Relaxed structures: BaAg2

In BaAg2, every Ag atom was replaced by Pd, Cd, In or Au. Each began in the structure of BaAg2, and the atoms and the lattice relaxed within its symmetry.

BaAg2 (P6/mmm), relaxed in WC (GPAW):
{"group": "P6/mmm", "cell": {"a": 4.802, "c": 4.279}, "sites": [["Ag", "2c", "1/3", "2/3", 0], ["Ba", "1b", 0, 0, 0.5]]}

BaAg2 (P6/mmm), relaxed in SG4 (VASP):
{"group": "P6/mmm", "cell": {"a": 4.812, "c": 4.235}, "sites": [["Ag", "2c", "1/3", "2/3", 0], ["Ba", "1b", 0, 0, 0.5]]}

BaAg2 (P6/mmm), relaxed in HSE06 (VASP):
{"group": "P6/mmm", "cell": {"a": 4.939, "c": 4.343}, "sites": [["Ag", "2c", "1/3", "2/3", 0], ["Ba", "1b", 0, 0, 0.5]]}

BaPd2 (P6/mmm), relaxed in r2SCAN (VASP):
{"group": "P6/mmm", "cell": {"a": 4.475, "c": 4.497}, "sites": [["Ba", "1b", 0, 0, 0.5], ["Pd", "2c", "1/3", "2/3", 0]]}

BaCd2 (P6/mmm), relaxed in r2SCAN (VASP) (doubtful: it relaxed to a cell whose proportions differ from the given one's by over 8%):
{"group": "P6/mmm", "cell": {"a": 5.117, "c": 4.463}, "sites": [["Ba", "1b", 0, 0, 0.5], ["Cd", "2c", "1/3", "2/3", 0]]}

BaIn2 (P6/mmm), unstable to distortion according to a learned potential, relaxed in WC (GPAW):
{"group": "P6/mmm", "cell": {"a": 5.083, "c": 4.334}, "sites": [["Ba", "1b", 0, 0, 0.5], ["In", "2c", "1/3", "2/3", 0]]}

BaIn2 (P6/mmm), unstable to distortion according to a learned potential, relaxed in SG4 (VASP):
{"group": "P6/mmm", "cell": {"a": 5.128, "c": 4.206}, "sites": [["Ba", "1b", 0, 0, 0.5], ["In", "2c", "1/3", "2/3", 0]]}

BaCd2 (Cmmm), held on the lattice of BaAg2, relaxed in PBEsol (VASP) (doubtful):
{"group": "Cmmm", "cell": {"a": 4.799, "b": 8.307, "c": 4.246}, "sites": [["Ba", "2d", 0, 0, 0.5], ["Cd", "4i", 0, 0.3333, 0]]}

BaCd2 (started in Cmmm), held on the lattice of BaAg2, relaxed in r2SCAN (VASP):
{"group": "P6/mmm", "cell": {"a": 4.861, "c": 4.355}, "sites": [["Ba", "1b", 0, 0, 0.5], ["Cd", "2c", "1/3", "2/3", 0]]}
